Relaxed structures: MgSnO2

Hydrostatic pressure was applied to MgSnO2. The atoms and the lattice relaxed at each pressure.

MgSnO2 (P4mm), at 1 GPa, relaxed in PBE+D3(BJ) (ABINIT):
{"group": "P4mm", "cell": {"a": 3.856, "c": 4.421}, "sites": [["Mg", "1a", 0, 0, 0.1523], ["O", "2c", 0, 0.5, 0.0309], ["Sn", "1b", 0.5, 0.5, 0.7858]]}

MgSnO2 (P4mm), at 2 GPa, relaxed in PBE+D3(BJ) (ABINIT):
{"group": "P4mm", "cell": {"a": 3.846, "c": 4.289}, "sites": [["Mg", "1a", 0, 0, 0.1583], ["O", "2c", 0, 0.5, 0.0313], ["Sn", "1b", 0.5, 0.5, 0.7792]]}

MgSnO2 (P4mm), at 4 GPa, relaxed in PBE+D3(BJ) (ABINIT):
{"group": "P4mm", "cell": {"a": 3.83, "c": 4.111}, "sites": [["Mg", "1a", 0, 0, 0.1668], ["O", "2c", 0, 0.5, 0.0319], ["Sn", "1b", 0.5, 0.5, 0.7693]]}
